Relaxed structures from a DFT study of interstitial C in HfO2 (P21/c)

They can include metastable forms and reference structures, such as a clean host or a free molecule. Learned potentials proposed many of the starting structures, and made any amorphous part.

A periodic cell (CHf24O48, charge +1, atomic moments summing to 0.7 μB), relaxed in r2SCAN:
73
Lattice="5.9776 -5.1817 -5.2301 5.9776 5.1817 -5.2301 3.3847 0 10.4407" pbc="T T T"
O 8.484 0.931 -7.053
Hf 10.191 -0.218 -6.786
Hf 7.294 -2.764 -6.314
O 9.014 -1.683 -6.038
O 10.838 1.259 -5.376
O 11.35 -1.23 -5.151
O 6.182 -1.229 -5.122
O 6.161 3.906 -5.126
O 8.059 1.709 -4.435
O 7.944 -3.278 -4.348
Hf 9.755 -2.353 -4.158
Hf 9.883 2.604 -4.126
Hf 6.798 -4.899 -3.779
Hf 6.876 0.204 -3.694
Hf 12.042 0.165 -3.726
O 8.621 -0.821 -3.433
O 5.275 -3.816 -2.752
O 10.454 1.265 -2.73
O 5.312 1.363 -2.736
O 10.91 -1.363 -2.53
O 5.796 -1.305 -2.498
O 5.789 3.881 -2.535
O 7.62 -4.36 -1.879
O 2.539 1.023 -1.915
O 7.622 0.867 -1.811
O 12.749 0.87 -1.841
Hf 14.454 -0.218 -1.554
Hf 9.331 -0.232 -1.535
Hf 4.221 -0.078 -1.507
Hf 6.462 -2.805 -1.144
Hf 6.476 2.416 -1.126
O 8.208 3.469 -0.897
O 8.168 -1.75 -0.844
O 2.875 -1.617 -0.664
O 4.944 1.338 -0.132
O 9.99 1.254 -0.139
O 5.329 -1.294 0.087
O 10.461 -1.264 0.101
C 2.753 -0.476 0.184
O 7.172 -3.479 0.756
O 7.217 1.725 0.77
O 12.294 1.715 0.78
Hf 8.925 2.797 1.042
Hf 8.888 -2.384 1.068
O 2.639 -0.887 1.529
Hf 6.006 0.224 1.464
Hf 11.111 0.219 1.501
O 7.694 -0.901 1.78
O 12.809 -0.879 1.791
O 7.756 4.298 1.769
O 4.404 1.299 2.445
O 9.536 -3.855 2.463
O 9.52 1.32 2.47
O 4.857 -1.379 2.696
O 10.016 -1.324 2.715
O 10.047 3.826 2.72
O 6.721 0.861 3.354
Hf 3.4 -0.166 3.71
Hf 8.429 -0.229 3.668
Hf 5.589 -2.822 4.135
Hf 10.572 2.31 4.112
Hf 5.583 2.372 4.103
O 7.258 -1.697 4.425
O 7.275 3.463 4.384
O 9.101 -3.917 5.071
O 9.085 1.248 5.087
O 3.996 1.252 5.082
O 4.507 -1.242 5.32
O 6.329 1.686 5.955
Hf 8.01 -2.328 6.317
Hf 8.003 2.813 6.291
Hf 5.146 0.23 6.742
O 6.818 -0.901 7.102

A periodic cell (CHf24O48, charge +2), relaxed in r2SCAN:
73
Lattice="5.9776 -5.1817 -5.2301 5.9776 5.1817 -5.2301 3.3847 0 10.4407" pbc="T T T"
O 8.468 0.956 -7.052
Hf 10.19 -0.189 -6.789
Hf 7.208 -2.654 -6.26
O 9.021 -1.767 -6.11
O 10.814 1.286 -5.365
O 6.193 -1.236 -5.134
O 11.323 -1.235 -5.144
O 6.095 3.851 -5.127
O 8.063 1.775 -4.517
O 7.951 -3.269 -4.324
Hf 9.749 -2.362 -4.158
Hf 9.814 2.767 -4.087
Hf 6.946 0.252 -3.762
Hf 11.977 0.202 -3.723
O 8.654 -0.77 -3.491
O 5.309 1.33 -2.767
O 5.278 -3.85 -2.743
O 10.41 1.339 -2.733
O 5.898 -1.359 -2.555
O 10.887 -1.338 -2.507
O 5.75 3.847 -2.522
O 7.608 -4.364 -1.845
O 7.585 0.875 -1.842
O 12.723 0.881 -1.839
Hf 4.533 -0.198 -1.643
Hf 9.312 -0.217 -1.534
Hf 14.396 -0.224 -1.536
O 2.457 0.693 -1.47
Hf 6.484 -2.876 -1.127
Hf 6.445 2.435 -1.104
O 8.164 -1.743 -0.841
O 8.161 3.456 -0.811
O 2.844 -1.312 -0.74
C 2.168 -0.174 -0.527
O 4.875 1.256 -0.158
O 9.962 1.252 -0.132
O 5.298 -1.283 0.039
O 10.446 -1.265 0.113
O 7.183 -3.485 0.774
O 7.154 1.735 0.792
O 12.268 1.73 0.786
Hf 8.893 -2.381 1.073
Hf 8.859 2.797 1.06
Hf 0.94 0.186 1.431
Hf 5.984 0.225 1.5
Hf 11.084 0.229 1.503
O 2.615 -0.941 1.839
O 7.682 -0.885 1.775
O 12.788 -0.845 1.787
O 7.726 4.32 1.798
O 9.677 -3.837 2.497
O 4.401 1.33 2.456
O 9.489 1.341 2.483
O 4.94 -1.343 2.702
O 9.987 -1.288 2.719
O 10.04 3.85 2.721
O 6.692 0.873 3.395
Hf 3.348 -0.22 3.672
Hf 8.381 -0.216 3.666
Hf 5.567 -2.819 4.129
Hf 10.524 2.307 4.096
Hf 5.523 2.38 4.127
O 7.263 -1.715 4.43
O 7.224 3.456 4.411
O 9.078 -3.914 5.071
O 3.982 1.236 5.096
O 9.082 1.232 5.077
O 4.487 -1.263 5.32
O 6.278 1.681 6.088
Hf 8.018 -2.412 6.297
Hf 7.959 2.831 6.31
Hf 5.094 0.148 6.669
O 6.869 -0.873 7.112

A periodic cell (CHf24O48, charge +4), relaxed in HSE06:
73
Lattice="5.9776 -5.1817 -5.2301 5.9776 5.1817 -5.2301 3.3847 0 10.4407" pbc="T T T"
O 8.362 0.735 -6.939
Hf 10.088 -0.259 -6.709
Hf 7.338 2.401 -6.332
O 9.031 -1.882 -6.05
O 10.898 1.202 -5.32
O 11.363 -1.272 -5.12
O 6.219 -1.244 -5.148
O 6.193 3.938 -5.11
O 8.071 -3.542 -4.38
O 8.023 1.887 -4.34
Hf 9.872 2.667 -4.275
Hf 9.926 -2.295 -4.094
Hf 6.918 0.246 -3.728
Hf 12.068 0.203 -3.693
Hf 6.465 -5.024 -3.584
O 8.645 -0.857 -3.505
O 10.475 1.31 -2.756
O 5.154 -3.836 -2.667
O 5.307 1.287 -2.705
O 5.886 -1.401 -2.578
O 10.963 -1.321 -2.504
O 5.734 3.803 -2.485
O 7.577 -4.427 -1.949
O 7.606 0.805 -1.814
O 12.802 0.914 -1.829
Hf 4.458 -0.347 -1.543
Hf 9.351 -0.208 -1.546
Hf 14.467 -0.232 -1.529
Hf 6.519 -2.855 -1.1
Hf 6.472 2.34 -1.089
O 3.242 -1.954 -0.986
O 2.494 0.574 -1.01
O 8.231 -1.792 -0.862
O 8.176 3.455 -0.93
O 9.989 1.258 -0.158
O 4.877 1.198 -0.079
O 5.476 -1.313 0.063
O 10.476 -1.251 0.108
C 2.534 0.555 0.264
O 7.262 -3.514 0.746
O 7.177 1.73 0.793
O 12.237 1.783 0.806
O 2.735 -0.434 1.04
Hf 8.9 2.769 1.045
Hf 8.915 -2.359 1.071
Hf 6.007 0.205 1.529
Hf 11.123 0.222 1.501
O 7.695 -0.89 1.796
O 12.876 -0.822 1.782
O 7.807 4.315 1.804
O 4.403 1.365 2.514
O 9.544 1.364 2.474
O 9.761 -3.842 2.555
O 4.714 -1.322 2.619
O 9.994 -1.298 2.69
O 10.108 3.871 2.716
O 6.696 0.861 3.42
Hf 3.378 -0.144 3.739
Hf 8.435 -0.146 3.67
Hf 5.564 -2.809 4.091
Hf 10.561 -2.619 4.115
Hf 5.577 2.404 4.161
O 7.254 -1.666 4.428
O 7.301 3.436 4.415
O 3.996 1.23 5.121
O 9.138 1.266 5.114
O 9.11 -3.877 5.168
O 4.484 -1.253 5.278
O 6.257 1.73 6.119
Hf 7.949 -2.324 6.285
Hf 7.995 2.737 6.295
Hf 5.094 0.12 6.653
O 6.868 -0.75 7.089

A periodic cell (CHf24O48, charge +3, net moment 1 μB), relaxed in HSE06:
73
Lattice="5.9776 -5.1817 -5.2301 5.9776 5.1817 -5.2301 3.3847 0 10.4407" pbc="T T T"
O 8.382 0.744 -6.95
Hf 10.125 -0.245 -6.732
Hf 7.332 2.39 -6.326
O 9.048 -1.865 -6.074
O 10.884 1.224 -5.323
O 6.23 -1.264 -5.139
O 11.367 -1.259 -5.136
O 6.171 3.899 -5.123
O 8.09 -3.475 -4.334
O 8.016 1.869 -4.341
Hf 9.849 2.704 -4.256
Hf 9.91 -2.315 -4.12
Hf 6.909 0.23 -3.719
Hf 12.053 0.211 -3.705
Hf 6.537 -5.022 -3.637
O 8.649 -0.848 -3.507
O 10.467 1.317 -2.755
O 5.181 -3.833 -2.685
O 5.299 1.289 -2.706
O 5.861 -1.381 -2.561
O 10.957 -1.321 -2.515
O 5.749 3.8 -2.507
O 7.568 -4.427 -1.905
O 7.607 0.805 -1.814
O 12.793 0.903 -1.83
Hf 9.353 -0.213 -1.555
Hf 4.408 -0.31 -1.509
Hf 14.466 -0.237 -1.534
Hf 6.503 -2.849 -1.111
Hf 6.474 2.349 -1.106
O 3.218 -1.939 -0.96
O 2.483 0.583 -1.012
O 8.228 -1.79 -0.865
O 8.199 3.441 -0.945
O 9.995 1.254 -0.156
O 4.914 1.224 -0.091
O 5.461 -1.295 0.064
O 10.475 -1.256 0.104
C 2.337 0.495 0.306
O 7.243 -3.491 0.759
O 7.193 1.739 0.79
O 12.238 1.785 0.817
Hf 8.909 2.775 1.042
Hf 8.917 -2.365 1.068
O 2.801 -0.439 1.155
Hf 6.013 0.214 1.52
Hf 11.125 0.218 1.506
O 7.709 -0.883 1.79
O 12.871 -0.828 1.773
O 7.804 4.326 1.786
O 9.752 -3.848 2.543
O 4.434 1.371 2.512
O 9.547 1.357 2.476
O 4.766 -1.329 2.639
O 10.006 -1.315 2.699
O 10.098 3.859 2.708
O 6.714 0.858 3.419
Hf 8.445 -0.168 3.674
Hf 3.374 -0.142 3.702
Hf 5.57 -2.808 4.095
Hf 10.588 -2.655 4.131
Hf 5.576 2.397 4.149
O 7.261 -1.674 4.433
O 7.292 3.433 4.406
O 9.09 -3.887 5.149
O 3.989 1.226 5.107
O 9.133 1.244 5.115
O 4.488 -1.249 5.276
O 6.253 1.727 6.112
Hf 7.966 -2.332 6.302
Hf 7.999 2.742 6.299
Hf 5.093 0.118 6.655
O 6.86 -0.756 7.096

A periodic cell (CHf24O48, charge +2), relaxed in HSE06:
73
Lattice="5.9776 -5.1817 -5.2301 5.9776 5.1817 -5.2301 3.3847 0 10.4407" pbc="T T T"
O 8.477 0.94 -7.077
Hf 10.154 -0.189 -6.672
Hf 7.321 -2.816 -6.308
O 9.123 -1.916 -6.144
O 10.974 1.327 -5.331
O 6.215 -1.256 -5.081
O 11.376 -1.269 -5.102
O 6.253 3.896 -5.107
C 8.92 0.178 -4.705
O 8.257 1.306 -4.497
O 8.045 -3.41 -4.356
Hf 9.858 -2.522 -4.209
O 8.628 -0.683 -3.77
Hf 12.033 0.222 -3.717
Hf 6.557 0.194 -3.593
O 5.337 -3.852 -2.707
O 10.418 1.335 -2.74
O 5.194 1.357 -2.676
O 5.777 -1.334 -2.468
O 10.774 -1.341 -2.531
O 5.809 3.849 -2.497
O 7.607 0.874 -1.913
O 7.664 -4.336 -1.816
O 12.729 0.86 -1.824
O 2.433 0.767 -1.744
Hf 4.144 -0.252 -1.472
Hf 14.456 -0.202 -1.535
Hf 9.378 -0.144 -1.468
Hf 6.516 -2.832 -1.103
Hf 6.459 2.41 -1.092
O 8.202 -1.683 -0.887
O 8.186 3.45 -0.812
O 3.03 -1.779 -0.716
O 4.9 1.232 -0.099
O 9.99 1.262 -0.111
O 5.394 -1.235 0.125
O 10.491 -1.236 0.102
O 7.252 -3.458 0.791
O 7.213 1.714 0.771
O 12.292 1.726 0.783
Hf 8.952 -2.381 1.076
Hf 3.949 -2.309 1.111
Hf 8.909 2.818 1.072
Hf 6.095 0.217 1.539
Hf 11.127 0.219 1.534
Hf 0.902 0.189 1.552
O 2.619 -0.959 1.816
O 7.784 -0.873 1.811
O 12.847 -0.817 1.819
O 7.729 4.298 1.817
O 9.57 -3.843 2.484
O 4.49 1.293 2.487
O 9.538 1.345 2.506
O 4.984 -1.335 2.717
O 10.073 -1.329 2.744
O 10.043 3.842 2.703
O 6.796 0.887 3.427
Hf 3.39 -0.228 3.699
Hf 8.493 -0.224 3.706
Hf 5.613 -2.798 4.142
Hf 5.582 2.384 4.13
Hf 10.642 2.415 4.061
O 7.32 -1.735 4.416
O 7.292 3.486 4.431
O 9.133 -3.946 5.123
O 4.032 1.264 5.092
O 9.181 1.285 5.171
O 4.512 -1.252 5.331
O 6.313 1.743 6.042
Hf 8.031 -2.435 6.309
Hf 7.993 2.877 6.327
Hf 5.163 0.216 6.738
O 6.891 -0.875 7.049

A periodic cell (CHf24O48, charge +1, net moment 1 μB), relaxed in HSE06:
73
Lattice="5.9776 -5.1817 -5.2301 5.9776 5.1817 -5.2301 3.3847 0 10.4407" pbc="T T T"
O 8.495 0.933 -7.043
Hf 10.227 -0.19 -6.784
Hf 7.259 -2.702 -6.262
O 9.059 -1.768 -6.098
O 10.848 1.294 -5.364
O 6.229 -1.243 -5.129
O 11.347 -1.221 -5.129
O 6.126 3.852 -5.112
O 8.082 1.737 -4.494
O 7.959 -3.231 -4.315
Hf 9.773 -2.359 -4.148
Hf 9.82 2.767 -4.098
Hf 6.94 0.236 -3.729
Hf 12.008 0.206 -3.707
O 8.671 -0.776 -3.461
O 5.319 -3.853 -2.734
O 5.331 1.329 -2.733
O 10.442 1.34 -2.728
O 5.889 -1.347 -2.519
O 10.909 -1.343 -2.495
O 5.784 3.844 -2.51
O 7.66 -4.34 -1.851
O 7.628 0.895 -1.827
O 12.748 0.877 -1.821
Hf 4.462 -0.176 -1.568
O 2.47 0.668 -1.586
Hf 9.34 -0.212 -1.524
Hf 14.441 -0.223 -1.518
Hf 6.504 -2.866 -1.132
Hf 6.478 2.434 -1.09
O 8.183 -1.728 -0.821
O 2.844 -1.458 -0.8
O 8.178 3.484 -0.757
C 2.342 -0.171 -0.458
O 4.931 1.297 -0.134
O 9.996 1.257 -0.117
O 5.318 -1.261 0.075
O 10.47 -1.262 0.123
O 7.206 -3.486 0.777
O 7.198 1.723 0.811
O 12.301 1.73 0.803
Hf 8.917 -2.387 1.085
Hf 8.896 2.802 1.089
Hf 1.024 0.179 1.416
Hf 6.012 0.223 1.517
Hf 11.119 0.227 1.518
O 7.713 -0.89 1.798
O 12.823 -0.848 1.798
O 7.736 4.311 1.824
O 2.615 -1.016 1.91
O 9.652 -3.845 2.506
O 4.429 1.324 2.469
O 9.526 1.324 2.502
O 4.965 -1.344 2.721
O 10.024 -1.309 2.729
O 10.036 3.832 2.716
O 6.723 0.865 3.419
Hf 3.383 -0.227 3.699
Hf 8.424 -0.222 3.687
Hf 5.6 -2.815 4.145
Hf 10.576 2.319 4.114
Hf 5.558 2.379 4.147
O 7.304 -1.729 4.434
O 7.254 3.455 4.429
O 9.117 -3.919 5.082
O 4.013 1.239 5.116
O 9.099 1.229 5.108
O 4.522 -1.263 5.341
O 6.293 1.704 6.106
Hf 8.06 -2.406 6.317
Hf 8.002 2.824 6.329
Hf 5.141 0.152 6.721
O 6.913 -0.866 7.079

A periodic cell (CHf24O48), relaxed in HSE06:
73
Lattice="5.9776 -5.1817 -5.2301 5.9776 5.1817 -5.2301 3.3847 0 10.4407" pbc="T T T"
O 8.552 1.014 -7.133
Hf 10.204 -0.119 -6.662
Hf 7.203 -2.882 -6.299
Hf 7.32 2.389 -6.287
O 8.822 -1.608 -5.875
O 10.964 1.342 -5.343
O 6.125 -1.333 -5.112
O 11.363 -1.315 -5.14
O 6.2 3.937 -5.109
C 8.677 -0.408 -5.044
O 8.071 -3.488 -4.431
O 7.951 1.945 -4.307
Hf 9.879 -2.51 -4.127
Hf 9.764 2.821 -4.148
Hf 6.908 0.199 -3.809
Hf 11.999 0.209 -3.748
O 8.637 -0.943 -3.531
O 10.408 1.296 -2.768
O 5.333 -3.842 -2.716
O 5.293 1.348 -2.732
O 10.909 -1.367 -2.525
O 5.802 -1.325 -2.52
O 5.829 3.855 -2.489
O 7.644 0.807 -1.859
O 12.726 0.856 -1.866
O 7.644 -4.32 -1.798
O 2.528 0.924 -1.817
Hf 14.427 -0.252 -1.547
Hf 4.249 -0.215 -1.547
Hf 9.385 -0.198 -1.524
Hf 6.49 -2.777 -1.114
Hf 6.484 2.351 -1.148
O 8.226 -1.729 -0.851
O 3.062 -1.688 -0.79
O 8.199 3.42 -0.836
O 9.992 1.236 -0.137
O 4.879 1.262 -0.132
O 10.507 -1.263 0.106
O 5.396 -1.23 0.09
O 12.32 1.651 0.729
O 7.244 -3.476 0.788
O 7.2 1.686 0.763
Hf 8.935 -2.391 1.066
Hf 8.912 2.776 1.077
Hf 6.063 0.177 1.513
Hf 11.15 0.2 1.534
Hf 0.911 0.194 1.551
O 7.757 -0.895 1.792
O 2.674 -0.808 1.811
O 7.721 4.267 1.793
O 12.816 -0.943 1.911
O 9.545 -3.879 2.488
O 4.488 1.292 2.505
O 9.566 1.302 2.475
O 4.945 -1.362 2.714
O 10.049 -1.369 2.736
O 10.033 3.833 2.732
O 6.787 0.869 3.395
Hf 3.373 -0.235 3.704
Hf 8.485 -0.237 3.698
Hf 5.588 -2.827 4.114
Hf 5.605 2.353 4.148
O 7.26 -1.723 4.407
O 7.278 3.472 4.45
O 9.094 -3.962 5.105
O 4.036 1.243 5.109
O 9.13 1.24 5.073
O 4.501 -1.278 5.348
O 6.345 1.686 6.014
Hf 8.01 -2.395 6.319
Hf 8.05 2.819 6.343
Hf 5.156 0.205 6.749
O 6.838 -0.906 7.048

A periodic cell (CHf24O48, charge +4), relaxed in DD-RSH-CAM:
73
Lattice="5.9776 -5.1817 -5.2301 5.9776 5.1817 -5.2301 3.3847 0 10.4407" pbc="T T T"
O 8.372 0.75 -6.96
Hf 10.088 -0.253 -6.711
Hf 7.342 2.399 -6.333
O 9.019 -1.858 -6.032
O 10.906 1.209 -5.32
O 11.351 -1.273 -5.117
O 6.208 -1.249 -5.146
O 6.18 3.933 -5.107
O 8.088 -3.546 -4.392
O 8.034 1.865 -4.36
Hf 9.875 2.662 -4.276
Hf 9.923 -2.292 -4.091
Hf 6.92 0.242 -3.727
Hf 12.074 0.2 -3.695
Hf 6.472 -5.03 -3.589
O 8.639 -0.865 -3.484
O 10.492 1.309 -2.756
O 5.169 -3.845 -2.67
O 5.316 1.283 -2.707
O 5.87 -1.398 -2.575
O 10.949 -1.316 -2.503
O 5.729 3.81 -2.487
O 7.582 -4.417 -1.96
O 7.613 0.822 -1.828
O 12.814 0.924 -1.845
Hf 4.45 -0.346 -1.539
Hf 9.347 -0.204 -1.544
Hf 14.467 -0.235 -1.527
Hf 6.52 -2.85 -1.099
Hf 6.473 2.344 -1.091
O 3.24 -1.95 -0.97
O 2.503 0.577 -0.995
O 8.168 3.468 -0.913
O 8.222 -1.776 -0.844
O 10 1.261 -0.162
O 4.887 1.201 -0.083
O 5.464 -1.315 0.061
O 10.463 -1.256 0.113
C 2.535 0.565 0.265
O 7.269 -3.527 0.73
O 7.185 1.719 0.775
O 12.248 1.764 0.79
O 2.721 -0.42 1.025
Hf 8.896 2.763 1.048
Hf 8.909 -2.362 1.073
Hf 6.006 0.207 1.524
Hf 11.126 0.216 1.499
O 7.685 -0.901 1.812
O 12.865 -0.842 1.799
O 7.799 4.3 1.82
O 4.413 1.365 2.512
O 9.552 1.358 2.469
O 9.779 -3.846 2.554
O 4.7 -1.315 2.618
O 9.979 -1.296 2.695
O 10.1 3.871 2.719
O 6.704 0.877 3.4
Hf 3.376 -0.139 3.745
Hf 8.428 -0.143 3.672
Hf 5.57 -2.809 4.092
Hf 10.558 -2.614 4.116
Hf 5.579 2.408 4.156
O 7.246 -1.653 4.447
O 7.292 3.447 4.429
O 4.007 1.232 5.117
O 9.147 1.267 5.111
O 9.125 -3.876 5.171
O 4.474 -1.257 5.283
O 6.268 1.713 6.096
Hf 7.947 -2.331 6.287
Hf 7.993 2.733 6.293
Hf 5.096 0.115 6.649
O 6.861 -0.764 7.104

A periodic cell (CHf24O48, charge +3, net moment 1 μB), relaxed in DD-RSH-CAM:
73
Lattice="5.9776 -5.1817 -5.2301 5.9776 5.1817 -5.2301 3.3847 0 10.4407" pbc="T T T"
O 8.392 0.759 -6.973
Hf 10.122 -0.242 -6.731
Hf 7.333 2.387 -6.33
O 9.034 -1.84 -6.051
O 10.895 1.228 -5.325
O 6.219 -1.269 -5.138
O 11.356 -1.26 -5.131
O 6.158 3.895 -5.122
O 8.027 1.848 -4.364
O 8.105 -3.488 -4.35
Hf 9.853 2.701 -4.262
Hf 9.907 -2.314 -4.116
Hf 6.91 0.227 -3.719
Hf 12.057 0.209 -3.703
Hf 6.542 -5.027 -3.639
O 8.639 -0.861 -3.483
O 10.481 1.316 -2.758
O 5.191 -3.84 -2.685
O 5.309 1.288 -2.707
O 5.849 -1.381 -2.56
O 10.943 -1.318 -2.509
O 5.742 3.804 -2.506
O 7.575 -4.412 -1.917
O 7.616 0.823 -1.831
O 12.803 0.917 -1.845
Hf 9.349 -0.208 -1.551
Hf 4.406 -0.313 -1.503
Hf 14.463 -0.237 -1.533
Hf 6.503 -2.843 -1.108
Hf 6.477 2.352 -1.103
O 2.497 0.589 -1.003
O 3.213 -1.937 -0.949
O 8.19 3.459 -0.928
O 8.217 -1.772 -0.847
O 10.006 1.258 -0.162
O 4.929 1.227 -0.091
O 5.451 -1.296 0.066
O 10.464 -1.261 0.11
C 2.337 0.497 0.301
O 7.252 -3.508 0.742
O 7.202 1.723 0.775
O 12.248 1.767 0.799
Hf 8.903 2.768 1.042
Hf 8.911 -2.366 1.068
O 2.802 -0.429 1.135
Hf 6.016 0.212 1.519
Hf 11.127 0.214 1.502
O 7.698 -0.9 1.807
O 12.86 -0.849 1.791
O 7.794 4.308 1.804
O 9.768 -3.848 2.543
O 4.447 1.37 2.511
O 9.556 1.351 2.467
O 4.748 -1.324 2.641
O 9.991 -1.312 2.705
O 10.086 3.86 2.71
O 6.721 0.876 3.401
Hf 8.437 -0.163 3.672
Hf 3.372 -0.135 3.708
Hf 5.572 -2.808 4.094
Hf 10.588 -2.65 4.133
Hf 5.58 2.402 4.15
O 7.283 3.448 4.42
O 7.252 -1.659 4.452
O 9.1 -3.882 5.15
O 4 1.229 5.103
O 9.143 1.243 5.11
O 4.477 -1.253 5.283
O 6.264 1.709 6.093
Hf 7.962 -2.337 6.305
Hf 7.997 2.738 6.294
Hf 5.096 0.114 6.652
O 6.854 -0.767 7.109

A periodic cell (CHf24O48, charge +2), relaxed in DD-RSH-CAM:
73
Lattice="5.9776 -5.1817 -5.2301 5.9776 5.1817 -5.2301 3.3847 0 10.4407" pbc="T T T"
O 8.483 0.949 -7.082
Hf 10.153 -0.188 -6.669
Hf 7.323 -2.819 -6.31
O 9.114 -1.907 -6.126
O 10.985 1.331 -5.332
O 6.197 -1.261 -5.077
O 11.37 -1.275 -5.101
O 6.239 3.894 -5.106
C 8.921 0.183 -4.693
O 8.271 1.294 -4.497
O 8.054 -3.431 -4.377
Hf 9.859 -2.527 -4.215
O 8.627 -0.676 -3.77
Hf 12.039 0.221 -3.72
Hf 6.561 0.188 -3.596
O 5.345 -3.852 -2.71
O 10.43 1.334 -2.742
O 5.203 1.35 -2.678
O 5.77 -1.328 -2.469
O 10.762 -1.335 -2.529
O 5.797 3.85 -2.493
O 7.611 0.88 -1.922
O 7.67 -4.323 -1.834
O 2.443 0.781 -1.764
O 12.741 0.88 -1.846
Hf 4.142 -0.249 -1.473
Hf 14.451 -0.198 -1.535
Hf 9.375 -0.14 -1.461
Hf 6.518 -2.83 -1.107
Hf 6.463 2.412 -1.093
O 8.195 -1.672 -0.876
O 8.177 3.466 -0.795
O 3.022 -1.767 -0.7
O 4.908 1.238 -0.102
O 10 1.266 -0.116
O 5.384 -1.233 0.127
O 10.479 -1.239 0.111
O 7.264 -3.474 0.769
O 7.225 1.696 0.751
O 12.299 1.705 0.766
Hf 8.948 -2.385 1.077
Hf 3.95 -2.306 1.114
Hf 8.905 2.815 1.074
Hf 6.096 0.216 1.539
Hf 11.131 0.215 1.537
Hf 0.901 0.186 1.553
O 2.614 -0.965 1.833
O 7.773 -0.89 1.827
O 12.836 -0.834 1.841
O 7.72 4.282 1.833
O 9.582 -3.848 2.476
O 4.502 1.295 2.485
O 9.552 1.343 2.504
O 4.971 -1.331 2.722
O 10.031 3.845 2.708
O 10.06 -1.327 2.75
O 6.805 0.905 3.407
Hf 3.385 -0.223 3.702
Hf 8.487 -0.223 3.704
Hf 5.617 -2.795 4.142
Hf 5.585 2.389 4.13
Hf 10.647 2.42 4.056
O 7.307 -1.716 4.434
O 7.281 3.504 4.45
O 9.142 -3.943 5.117
O 4.045 1.267 5.087
O 9.198 1.287 5.17
O 4.5 -1.256 5.335
O 6.325 1.725 6.023
Hf 8.024 -2.44 6.307
Hf 7.99 2.874 6.329
Hf 5.168 0.212 6.735
O 6.878 -0.896 7.068

A periodic cell (CHf24O48, charge +1, net moment 1 μB), relaxed in DD-RSH-CAM:
73
Lattice="5.9776 -5.1817 -5.2301 5.9776 5.1817 -5.2301 3.3847 0 10.4407" pbc="T T T"
O 8.499 0.94 -7.055
Hf 10.223 -0.187 -6.784
Hf 7.261 -2.703 -6.26
O 9.052 -1.757 -6.084
O 10.857 1.297 -5.364
O 6.222 -1.247 -5.127
O 11.339 -1.222 -5.124
O 6.121 3.852 -5.11
O 8.088 1.729 -4.507
O 7.965 -3.239 -4.325
Hf 9.771 -2.36 -4.148
Hf 9.815 2.765 -4.095
Hf 6.944 0.234 -3.73
Hf 12.013 0.203 -3.705
O 8.664 -0.785 -3.448
O 5.323 -3.851 -2.733
O 5.34 1.325 -2.736
O 10.451 1.34 -2.733
O 5.88 -1.344 -2.516
O 10.9 -1.341 -2.491
O 5.773 3.842 -2.504
O 7.666 -4.33 -1.862
O 7.634 0.905 -1.841
O 12.754 0.886 -1.833
Hf 4.459 -0.172 -1.572
O 2.475 0.669 -1.592
Hf 9.337 -0.209 -1.524
Hf 14.437 -0.22 -1.517
Hf 6.508 -2.864 -1.132
Hf 6.483 2.437 -1.089
O 8.176 -1.719 -0.81
O 2.84 -1.453 -0.794
O 8.172 3.493 -0.747
C 2.341 -0.176 -0.457
O 4.941 1.297 -0.139
O 10.007 1.258 -0.121
O 5.303 -1.259 0.076
O 10.46 -1.264 0.126
O 7.211 -3.495 0.765
O 7.205 1.713 0.798
O 12.307 1.72 0.791
Hf 8.914 -2.39 1.083
Hf 8.893 2.799 1.088
Hf 1.018 0.182 1.421
Hf 6.017 0.222 1.518
Hf 11.123 0.223 1.518
O 7.707 -0.899 1.81
O 12.818 -0.859 1.811
O 7.731 4.301 1.837
O 2.608 -1.018 1.914
O 9.661 -3.846 2.501
O 4.439 1.322 2.466
O 9.536 1.322 2.499
O 4.954 -1.341 2.723
O 10.015 -1.31 2.733
O 10.026 3.832 2.719
O 6.731 0.875 3.408
Hf 3.377 -0.224 3.697
Hf 8.422 -0.221 3.687
Hf 5.605 -2.812 4.145
Hf 10.578 2.32 4.112
Hf 5.564 2.382 4.148
O 7.298 -1.719 4.446
O 7.249 3.464 4.441
O 9.123 -3.917 5.08
O 4.025 1.24 5.112
O 9.111 1.23 5.103
O 4.513 -1.263 5.346
O 6.301 1.694 6.095
Hf 8.056 -2.409 6.315
Hf 8.001 2.824 6.327
Hf 5.145 0.149 6.724
O 6.909 -0.875 7.089
